Relaxed structures: PbS

Biaxial strain was applied to PbS in the (001) plane. Positive strain is tensile. The atoms and the rest of the lattice relaxed, so that the only stress is the imposed one.

PbS (Fm-3m), +0.75% biaxial strain in the (001) plane, relaxed in PBE (GPAW):
{"group": "I4/mmm", "cell": {"a": 4.274, "c": 5.988}, "sites": [["Pb", "2a", 0, 0, 0], ["S", "2b", 0, 0, 0.5]]}

PbS (Fm-3m), +1.5% biaxial strain in the (001) plane, relaxed in PBE (GPAW):
{"group": "I4/mmm", "cell": {"a": 4.306, "c": 5.976}, "sites": [["Pb", "2a", 0, 0, 0], ["S", "2b", 0, 0, 0.5]]}

PbS (Fm-3m), +2.25% biaxial strain in the (001) plane, relaxed in PBE (GPAW):
{"group": "I4/mmm", "cell": {"a": 4.338, "c": 5.965}, "sites": [["Pb", "2b", 0, 0, 0.5], ["S", "2a", 0, 0, 0]]}

PbS (Fm-3m), +2.25% biaxial strain in the (001) plane, other dimensions held, relaxed in PBE (GPAW):
{"group": "I4/mmm", "cell": {"a": 4.338, "c": 5.999}, "sites": [["Pb", "2b", 0, 0, 0.5], ["S", "2a", 0, 0, 0]]}
